Relaxed structures: SiGeS4

Biaxial strain was applied to SiGeS4 in the (100) plane. Positive strain is tensile. The atoms and the rest of the lattice relaxed, so that the only stress is the imposed one.

SiGeS4 (I-4), -1% biaxial strain in the (100) plane, relaxed in HSE06 (VASP):
{"group": "C2", "cell": {"a": 7.962, "b": 8.74, "c": 5.589, "beta": 134.58}, "sites": [["Ge", "2b", 0, 0.2509, 0.5], ["S", "4c", 0.22, 0.1213, 0.9789], ["S", "4c", 0.2408, 0.8786, 0.463], ["Si", "2a", 0, 0.9993, 0]]}

SiGeS4 (I-4), -1% biaxial strain in the (100) plane, relaxed in PBEsol (GPAW):
{"group": "C2", "cell": {"a": 7.812, "b": 8.717, "c": 5.483, "beta": 134.56}, "sites": [["Ge", "2b", 0, 0.2509, 0.5], ["S", "4c", 0.2339, 0.121, 0.9937], ["S", "4c", 0.24, 0.879, 0.4766], ["Si", "2a", 0, 0.9992, 0]]}

SiGeS4 (I-4), -1% biaxial strain in the (100) plane, relaxed in r2SCAN (VASP):
{"group": "C2", "cell": {"a": 7.909, "b": 8.76, "c": 5.551, "beta": 134.56}, "sites": [["Ge", "2b", 0, 0.2509, 0.5], ["S", "4c", 0.2242, 0.1213, 0.9837], ["S", "4c", 0.2403, 0.8786, 0.467], ["Si", "2a", 0, 0.9992, 0]]}

SiGeS4 (I-4), -2% biaxial strain in the (100) plane, relaxed in HSE06 (VASP):
{"group": "C2", "cell": {"a": 7.94, "b": 8.651, "c": 5.533, "beta": 134.15}, "sites": [["Ge", "2b", 0, 0.2519, 0.5], ["S", "4c", 0.2209, 0.1214, 0.9798], ["S", "4c", 0.2405, 0.8785, 0.4662], ["Si", "2a", 0, 0.9984, 0]]}

SiGeS4 (I-4), -2% biaxial strain in the (100) plane, relaxed in PBEsol (GPAW):
{"group": "C2", "cell": {"a": 7.793, "b": 8.629, "c": 5.428, "beta": 134.13}, "sites": [["Ge", "2b", 0, 0.2519, 0.5], ["S", "4c", 0.2346, 0.121, 0.9945], ["S", "4c", 0.2399, 0.8789, 0.4801], ["Si", "2a", 0, 0.9984, 0]]}

SiGeS4 (I-4), -2% biaxial strain in the (100) plane, relaxed in r2SCAN (VASP):
{"group": "C2", "cell": {"a": 7.89, "b": 8.671, "c": 5.495, "beta": 134.12}, "sites": [["Ge", "2b", 0, 0.2519, 0.5], ["S", "4c", 0.2249, 0.1213, 0.9844], ["S", "4c", 0.2401, 0.8785, 0.4701], ["Si", "2a", 0, 0.9984, 0]]}

SiGeS4 (I-4), -3% biaxial strain in the (100) plane, relaxed in HSE06 (VASP):
{"group": "C2", "cell": {"a": 7.917, "b": 8.563, "c": 5.477, "beta": 133.7}, "sites": [["Ge", "2b", 0, 0.2529, 0.5], ["S", "4c", 0.2217, 0.1214, 0.9806], ["S", "4c", 0.2402, 0.8783, 0.4693], ["Si", "2a", 0, 0.9976, 0]]}

SiGeS4 (I-4), -3% biaxial strain in the (100) plane, relaxed in PBEsol (GPAW):
{"group": "C2", "cell": {"a": 7.773, "b": 8.541, "c": 5.372, "beta": 133.68}, "sites": [["Ge", "2b", 0, 0.253, 0.5], ["S", "4c", 0.2353, 0.121, 0.9951], ["S", "4c", 0.2396, 0.8788, 0.4833], ["Si", "2a", 0, 0.9975, 0]]}

SiGeS4 (I-4), -3% biaxial strain in the (100) plane, relaxed in r2SCAN (VASP):
{"group": "C2", "cell": {"a": 7.87, "b": 8.583, "c": 5.439, "beta": 133.67}, "sites": [["Ge", "2b", 0, 0.253, 0.5], ["S", "4c", 0.2255, 0.1214, 0.9849], ["S", "4c", 0.2398, 0.8784, 0.4731], ["Si", "2a", 0, 0.9976, 0]]}

SiGeS4 (I-4), -3% biaxial strain in the (100) plane, other dimensions held, relaxed in HSE06 (VASP):
{"group": "C2", "cell": {"a": 7.866, "b": 8.563, "c": 5.477, "beta": 134.13}, "sites": [["Ge", "2b", 0, 0.252, 0.5], ["S", "4c", 0.2256, 0.1214, 0.9849], ["S", "4c", 0.2404, 0.8784, 0.4712], ["Si", "2a", 0, 0.9984, 0]]}

SiGeS4 (I-4), -3% biaxial strain in the (100) plane, other dimensions held, relaxed in PBEsol (GPAW):
{"group": "C2", "cell": {"a": 7.716, "b": 8.541, "c": 5.372, "beta": 134.13}, "sites": [["Ge", "2b", 0, 0.252, 0.5], ["S", "4c", 0.2397, 0.8788, 0.4852], ["S", "4c", 0.2398, 0.121, 0.9998], ["Si", "2a", 0, 0.9984, 0]]}

SiGeS4 (I-4), -3% biaxial strain in the (100) plane, other dimensions held, relaxed in r2SCAN (VASP):
{"group": "C2", "cell": {"a": 7.812, "b": 8.583, "c": 5.439, "beta": 134.13}, "sites": [["Ge", "2b", 0, 0.252, 0.5], ["S", "4c", 0.2299, 0.1213, 0.9895], ["S", "4c", 0.24, 0.8784, 0.4752], ["Si", "2a", 0, 0.9984, 0]]}
